Relaxed structures: CdZnSSe

Biaxial strain was applied to CdZnSSe in the (0001) plane. Positive strain is tensile. Indices refer to the conventional cell of the ordered crystal (P3m1). The atoms and the rest of the lattice relaxed, so that the only stress is the imposed one.

CdZnSSe (P3m1), relaxed in LDA (GPAW):
{"group": "P3m1", "cell": {"a": 3.954, "c": 6.642}, "sites": [["Cd", "1a", 0, 0, 0.0203], ["S", "1a", 0, 0, 0.3925], ["Se", "1b", "1/3", "2/3", 0.8515], ["Zn", "1b", "1/3", "2/3", 0.4897]]}

CdZnSSe (P3m1), -0.75% biaxial strain in the (0001) plane, relaxed in LDA (GPAW):
{"group": "P3m1", "cell": {"a": 3.924, "c": 6.677}, "sites": [["Cd", "1a", 0, 0, 0.0219], ["S", "1a", 0, 0, 0.3916], ["Se", "1b", "1/3", "2/3", 0.85], ["Zn", "1b", "1/3", "2/3", 0.4906]]}

CdZnSSe (P3m1), -1.5% biaxial strain in the (0001) plane, relaxed in LDA (GPAW):
{"group": "P3m1", "cell": {"a": 3.895, "c": 6.713}, "sites": [["Cd", "1a", 0, 0, 0.0234], ["S", "1a", 0, 0, 0.3906], ["Se", "1b", "1/3", "2/3", 0.8485], ["Zn", "1b", "1/3", "2/3", 0.4915]]}

CdZnSSe (P3m1), -2.25% biaxial strain in the (0001) plane, relaxed in LDA (GPAW):
{"group": "P3m1", "cell": {"a": 3.865, "c": 6.749}, "sites": [["Cd", "1a", 0, 0, 0.025], ["S", "1a", 0, 0, 0.3895], ["Se", "1b", "1/3", "2/3", 0.8471], ["Zn", "1b", "1/3", "2/3", 0.4924]]}

CdZnSSe (P3m1), -2.25% biaxial strain in the (0001) plane, other dimensions held, relaxed in LDA (GPAW):
{"group": "P3m1", "cell": {"a": 3.865, "c": 6.642}, "sites": [["Cd", "1a", 0, 0, 0.0242], ["S", "1a", 0, 0, 0.3915], ["Se", "1b", "1/3", "2/3", 0.8479], ["Zn", "1b", "1/3", "2/3", 0.4904]]}
